Computed properties of ZrTiRuC (P-3m1)

This crystal was derived from ZrTiAlC (P-3m1; itself made from Ti2AlC by substitution) by replacing Al by Ru.

The geometry is from PBEsol (VASP, 520 eV cutoff) under symmetry constraints. Values from the machine-learned potential PET-MAD-S 1.6 follow a separate relaxation.

Computing times, on virtual CPUs of a shared server
Method | k-points | One run
PBEsol (VASP) | 14×14×3 | 5 min on 1 CPU
r2SCAN (VASP) | 14×14×3 | 3.7 min on 4 CPUs
PET-MAD-S 1.6 | n/a | under 1 s on 1 CPU
One run is the wall time to compute the 8-atom cell from scratch, at fixed geometry with those k-points, plus any analysis of its bands, orbitals and charges, which differs between methods.

The density of states is a broadened average over interpolated bands, and can be 20% or more from the value at the Fermi level itself. The formation energy's elemental references include diamond-cubic C.

Trigonal, P-3m1 (No. 164), with a = 3.092 Å, c = 13.287 Å
C 1a (0, 0, 0), 1b (0, 0, 1/2)
Ru 2d (1/3, 2/3, 0.2641)
Ti 2d (2/3, 1/3, 0.4103)
Zr 2d (2/3, 1/3, 0.1029)

At 0 K, PET-MAD-S 1.6 finds no imaginary vibration in a supercell of 32 atoms.

Method | Formation energy (eV/atom) | Volume per atom (Å³) | Bulk modulus (GPa) | Density of states at E_F (states/eV per atom)
PBEsol | −0.504 | 13.75 | n/a | 0.71
PET-MAD-S 1.6 | −0.610 | 14.15 | 187 | n/a

It has no band gap in PBEsol, and the states at the Fermi level are mainly Ru d and Ti d.